Relaxed structures: SiGe

Biaxial strain was applied to SiGe in the (001) plane. Positive strain is tensile. The atoms and the rest of the lattice relaxed, so that the only stress is the imposed one.

SiGe (F-43m), -0.75% biaxial strain in the (001) plane, relaxed in PBEsol (GPAW):
{"group": "I-4m2", "cell": {"a": 3.9, "c": 5.589}, "sites": [["Ge", "2c", 0, 0.5, 0.25], ["Si", "2a", 0, 0, 0]]}

SiGe (F-43m), -1.5% biaxial strain in the (001) plane, relaxed in PBEsol (GPAW):
{"group": "I-4m2", "cell": {"a": 3.871, "c": 5.621}, "sites": [["Ge", "2c", 0, 0.5, 0.25], ["Si", "2a", 0, 0, 0]]}

SiGe (F-43m), -2.25% biaxial strain in the (001) plane, relaxed in PBEsol (GPAW):
{"group": "I-4m2", "cell": {"a": 3.841, "c": 5.653}, "sites": [["Ge", "2c", 0, 0.5, 0.25], ["Si", "2a", 0, 0, 0]]}

SiGe (F-43m), -2.25% biaxial strain in the (001) plane, other dimensions held, relaxed in PBEsol (GPAW):
{"group": "I-4m2", "cell": {"a": 3.841, "c": 5.557}, "sites": [["Ge", "2c", 0, 0.5, 0.25], ["Si", "2a", 0, 0, 0]]}
